Relaxed structures: AuPt

The outermost plane of Au on both faces of a (110) film of AuPt was replaced by Li, Al or Ti. The film has 8 atoms in its cell. They relaxed, at the in-plane lattice that an earlier step gave it.

A (110) film of AuPt, about 8 Å thick, relaxed in PBEsol (VASP):
8
Lattice="4.0905 0 0 0 3.9709 0 0 0 18.9375" pbc="T T F"
Au 0 1.985 6.458
Pt 2.045 0 6.636
Au 0 0 8.48
Pt 2.045 1.985 8.501
Pt 2.045 0 10.437
Au 0 1.985 10.457
Pt 2.045 1.985 12.301
Au 0 0 12.479

A (110) film of AuPt, about 8 Å thick, with Li for the outermost Au, relaxed in PBEsol (VASP):
8
Lattice="4.0905 0 0 0 3.9709 0 0 0 19.104" pbc="T T F"
Li 0 1.985 6.693
Pt 2.045 0 6.831
Au 0 0 8.54
Pt 2.045 1.985 8.598
Pt 2.045 0 10.506
Au 0 1.985 10.564
Pt 2.045 1.985 12.273
Li 0 0 12.411

A (110) film of AuPt, about 8 Å thick, with Al for the outermost Au, relaxed in PBEsol (VASP):
8
Lattice="4.0905 0 0 0 3.9709 0 0 0 19.104" pbc="T T F"
Pt 2.045 0 6.667
Al 0 1.985 6.79
Au 0 0 8.539
Pt 2.045 1.985 8.517
Pt 2.045 0 10.587
Au 0 1.985 10.565
Al 0 0 12.314
Pt 2.045 1.985 12.437

A (110) film of AuPt, about 8 Å thick, with Ti for the outermost Au, relaxed in PBEsol (VASP):
8
Lattice="4.0905 0 0 0 3.9709 0 0 0 19.104" pbc="T T F"
Pt 2.045 0 6.65
Ti 0 1.985 6.693
Au 0 0 8.518
Pt 2.045 1.985 8.485
Pt 2.045 0 10.619
Au 0 1.985 10.586
Ti 0 0 12.411
Pt 2.045 1.985 12.454
